Tetragonal VCd3 from first principles

This crystal was modelled from VAl3 (I4/mmm) by replacing Al by Cd.

Our DFT code relaxed the cell in PBEsol, with our DFT code's soft PAW datasets, plane waves to 420 eV, Gaussian smearing of 0.1 eV. A copy was also relaxed with the machine-learned potential PET-OMat-S and r2SCAN (our DFT code).

Computing times, on virtual CPUs of a shared Intel Xeon (Granite Rapids) server
Method | k-points | One run
PBEsol (our DFT code) | 10×10×10 | 2 min on 1 CPU
r2SCAN (our DFT code) | 10×10×10 | 2.7 min on 1 CPU
PET-OMat-S | n/a | under 1 s on 1 CPU
One run is the wall time to compute the 4-atom cell from scratch, at fixed geometry with those k-points, plus any analysis of its bands, orbitals and charges, which differs between methods.

The density of states is a broadened average over interpolated bands, and can be 20% or more from the value at the Fermi level itself. The Fermi velocity is from interpolated bands, which at times puts it 10 to 20% too low. Bulk VCd3 was computed with parallel spins. At its relaxed geometry under PBEsol, the lower of two antiparallel starts ends within 15 meV per magnetic atom, so the true order is left open.

The crystal is tetragonal (I4/mmm). Its primitive cell in extended XYZ format, in Å:
4
Lattice="-4.186 0 0 0 4.186 0 2.093 -2.093 -4.3592" pbc="T T T"
Cd -2.093 2.093 0
Cd -2.093 0 -2.18
Cd 0 2.093 -2.18
V 0 0 0

Formation energy (eV/atom): PBEsol gives 0.301, PET-OMat-S gives 0.277, r2SCAN gives 0.179
Spin moment per atom (μB): PBEsol gives 0.81, r2SCAN gives 0.82
Volume per atom (Å³): PBEsol gives 19.10, PET-OMat-S gives 20.27, r2SCAN gives 19.85
Bulk modulus (GPa): PET-OMat-S gives 60
Density of states at E_F (states/eV per atom): PBEsol gives 0.80, r2SCAN gives 0.59
Highest phonon at Γ (cm⁻¹): PBEsol gives 171, PET-OMat-S gives 156
Mean Fermi velocity (10⁵ m/s): PBEsol gives 3.4, r2SCAN gives 4.1

It has no band gap in PBEsol, and the states at the Fermi level are mainly V d. LDA in the program VASP has no result, as its relaxation didn't settle in 14 steps.

At 0 K, PBEsol finds almost no stiffness against one strain. In PBEsol it is unstable against its elements.